Magnetic moments of RbMnSO4 (P21/c)

The starting structure is that of CsLiSO4 (P21/c), with Li replaced by Mn, and Cs replaced by Rb.

Method
VASP relaxed the atoms and the lattice in PBE+U, with PBE PAW potentials (O, S, Mn_pv, Rb_sv), a 520 eV cutoff, Gaussian smearing of 0.05 eV, U = 3.9 eV on Mn d and 5×3×2 k-points along the computed cell's own vectors. r2SCAN was run once at that geometry, with no U, from the same starting spins. The spins are collinear and spin–orbit coupling is left out, so no moment has an orbital part. An atom's moment is the part within a sphere round it, so the atoms' moments needn't add up to the cell's. In a test, such moments on V to Ni lay typically 0.2 to 0.4 μB from measured ordered moments. In a test, a search of spin orders like the one below ended with antiparallel spins for three in four known antiferromagnets, and with parallel ones for seven in eight ferromagnets.

Computing times, on virtual CPUs of a shared server
Method | k-points | Work | Runs | Total CPU time
PBE+U (VASP) | 5×3×2 | 1 cell of 28 atoms, relaxed | 16 | 8.1 h
r2SCAN (VASP) | 5×3×2 | 1 cell of 28 atoms, fixed geometry | 1 | 67 min
A total includes any relaxation, mostly from another method's geometry, and further runs for band edges, spin states, other properties or references, whose cells and meshes can differ.

The atoms moved far, or the cell changed much in shape, as it relaxed. So its bonds may not be those of the starting structure. The PBE+U formation energy is against the pure elements, each relaxed by the same method but with no U on Mn. It includes the fitted corrections of Wang et al. (2021) that the Materials Project uses: −0.687 eV for each O and −1.668 eV for each Mn. In a test on known compounds, such values lay typically 0.05 eV per atom from measured enthalpies, and over 0.18 in one case of ten. It doesn't show whether the crystal is stable against other compounds.

Results
Property | Method and value
Net spin moment of the 28-atom cell | PBE+U gives 0.00 μB, r2SCAN gives 0.00 μB
Formation energy | PBE+U gives −1.878 eV/atom
Volume | PBE+U gives 18.45 Å³ per atom

In PBE+U the state given has antiparallel spins that cancel, and a gap at the computed k-points. Its spins started with sizes of 5 μB on Mn. The crystal was first relaxed from a start with parallel spins, and two other patterns of signs were then tried at that geometry. The lower lay 81 meV per atom of Mn below the first state, so it was relaxed in its turn and is the one given. The first had parallel spins, with a net moment of 20.00 μB for this cell. An order that wasn't tried may lie lower. The relaxation kept the symmetry of the atoms and their starting spins. Any distortions of under 0.02 Å were then averaged out.

Structure
The crystal is monoclinic (P21/c). Its 28-atom cell in JSON:
{"lattice_angstrom": [[5.6332, 0.0, -0.595], [0.0, 9.0785, 0.0], [-6.631, 0.0, 10.7994]], "species": ["O", "O", "O", "O", "O", "O", "O", "O", "O", "O", "O", "O", "O", "O", "O", "O", "S", "S", "S", "S", "Mn", "Mn", "Mn", "Mn", "Rb", "Rb", "Rb", "Rb"], "fractional": [[0.5396, 0.8145, 0.3818], [0.4604, 0.3145, 0.1182], [0.4604, 0.1855, 0.6182], [0.5396, 0.6855, 0.8818], [0.6824, 0.9188, 0.8334], [0.3176, 0.4188, 0.6666], [0.3176, 0.0812, 0.1666], [0.6824, 0.5812, 0.3334], [0.0631, 0.7403, 0.9882], [0.9369, 0.2403, 0.5118], [0.9369, 0.2597, 0.0118], [0.0631, 0.7597, 0.4882], [0.7231, 0.6889, 0.7494], [0.2769, 0.1889, 0.7506], [0.2769, 0.3111, 0.2506], [0.7231, 0.8111, 0.2494], [0.7454, 0.743, 0.3639], [0.2546, 0.243, 0.1361], [0.2546, 0.257, 0.6361], [0.7454, 0.757, 0.8639], [0.3908, 0.923, 0.0592], [0.6092, 0.423, 0.4408], [0.6092, 0.077, 0.9408], [0.3908, 0.577, 0.5592], [0.8986, 0.57, 0.156], [0.1014, 0.07, 0.344], [0.1014, 0.43, 0.844], [0.8986, 0.93, 0.656]]}

Spin moments in μB, in the same order of atoms:
PBE+U: 0.01 −0.01 −0.01 0.01 −0.01 0.01 0.01 −0.01 0.02 −0.02 −0.02 0.02 0.01 −0.01 −0.01 0.01 0.00 0.00 0.00 0.00 4.69 −4.69 −4.69 4.69 0.00 0.00 0.00 0.00
r2SCAN: 0.01 −0.01 −0.01 0.01 −0.02 0.02 0.02 −0.02 0.02 −0.02 −0.02 0.02 0.02 −0.02 −0.02 0.02 0.00 0.00 0.00 0.00 4.61 −4.61 −4.61 4.61 0.00 0.00 0.00 0.00